Monoclinic Ca3Mg2Ga4 from first principles

The starting structure is a calculated one from the Alexandria database (agm003339512).

How was it computed?
The geometry is from PBEsol (420 eV cutoff) under symmetry constraints. Single-point runs followed with the hybrid HSE06. Values from the machine-learned potential MACE-MPA-0 and r2SCAN follow a separate relaxation.

Computing times, on virtual CPUs of a shared AMD EPYC server
Method | k-points | One run
PBEsol | 8×8×4 | 67 s on 1 CPU
r2SCAN | 8×8×4 | 56 s on 1 CPU
HSE06 | 8×8×4 | 1.9 min on 8 CPUs
MACE-MPA-0 | n/a | under 1 s on 1 CPU
One run is the wall time to compute the 9-atom cell from scratch, at fixed geometry with those k-points, plus any analysis of its bands, orbitals and charges, which differs between methods.

HSE06 tends to make a metal's bands too wide and its moments too large, so a GGA is often nearer to measurement. The density of states is a broadened average over interpolated bands, and can be 20% or more from the value at the Fermi level itself.

Where are the atoms?
Monoclinic, C2/m (No. 12), with a = 11.358 Å, b = 4.499 Å, c = 8.801 Å, β = 111.3°
Mg 4i (0.3282, 0, 0.659)
Ca 2a (0, 0, 0), 4i (0.3691, 0, 0.308)
Ga 4i (0.0686, 0, 0.410), 4i (0.7355, 0, 0.067)

What does the calculation predict?
Property | PBEsol | HSE06 | MACE-MPA-0 | r2SCAN
Formation energy (eV/atom) | −0.383 | n/a | −0.385 | −0.424
Volume per atom (Å³) | 23.28 | n/a | 24.59 | 24.01
Bulk modulus (GPa) | 37 | n/a | 34 | 42
Density of states at E_F (states/eV per atom) | 0.47 | 0.36 | n/a | 0.42
Shear modulus (GPa) | 23 | n/a | 18 | 29
Debye temperature from elasticity (K) | 293 | n/a | 266 | 332
Highest phonon at Γ (cm⁻¹) | 269 | n/a | 228 | 269

It has no band gap in PBEsol. It has none in HSE06 either.

What is known of its stability?
At 0 K, PBEsol finds no imaginary vibration at the zone centre.